Relaxed structures: RbO4Cl

Biaxial strain was applied to RbO4Cl in the (001) plane. Positive strain is tensile. The atoms and the rest of the lattice relaxed, so that the only stress is the imposed one.

RbO4Cl (F-43m), unstable to distortion according to a learned potential, relaxed in PBE (Quantum ESPRESSO):
{"group": "F-43m", "cell": {"a": 7.83}, "sites": [["Cl", "4b", 0, 0, 0.5], ["O", "16e", 0.1085, 0.1085, 0.6085], ["Rb", "4a", 0, 0, 0]]}

RbO4Cl (F-43m), unstable to distortion according to a learned potential, relaxed in LDA (GPAW):
{"group": "F-43m", "cell": {"a": 7.34}, "sites": [["Cl", "4b", 0, 0, 0.5], ["O", "16e", 0.1144, 0.1144, 0.6144], ["Rb", "4a", 0, 0, 0]]}

RbO4Cl (F-43m), -1.2% biaxial strain in the (001) plane, relaxed in PBE (Quantum ESPRESSO):
{"group": "I-4m2", "cell": {"a": 5.47, "c": 7.912}, "sites": [["Cl", "2b", 0, 0, 0.5], ["O", "8i", 0, 0.2195, 0.3927], ["Rb", "2a", 0, 0, 0]]}

RbO4Cl (F-43m), +1.2% biaxial strain in the (001) plane, relaxed in PBE (Quantum ESPRESSO):
{"group": "I-4m2", "cell": {"a": 5.603, "c": 7.758}, "sites": [["Cl", "2b", 0, 0, 0.5], ["O", "8i", 0, 0.2144, 0.3905], ["Rb", "2a", 0, 0, 0]]}

RbO4Cl (F-43m), +2.4% biaxial strain in the (001) plane, relaxed in PBE (Quantum ESPRESSO):
{"group": "I-4m2", "cell": {"a": 5.67, "c": 7.69}, "sites": [["Cl", "2b", 0, 0, 0.5], ["O", "8i", 0, 0.2119, 0.3895], ["Rb", "2a", 0, 0, 0]]}

RbO4Cl (F-43m), +2.4% biaxial strain in the (001) plane, relaxed in LDA (GPAW):
{"group": "I-4m2", "cell": {"a": 5.315, "c": 7.236}, "sites": [["Cl", "2b", 0, 0, 0.5], ["O", "8i", 0, 0.2237, 0.384], ["Rb", "2a", 0, 0, 0]]}

RbO4Cl (F-43m), +2.4% biaxial strain in the (001) plane, other dimensions held, relaxed in PBE (Quantum ESPRESSO):
{"group": "I-4m2", "cell": {"a": 5.67, "c": 7.83}, "sites": [["Cl", "2b", 0, 0, 0.5], ["O", "8i", 0, 0.2119, 0.3914], ["Rb", "2a", 0, 0, 0]]}
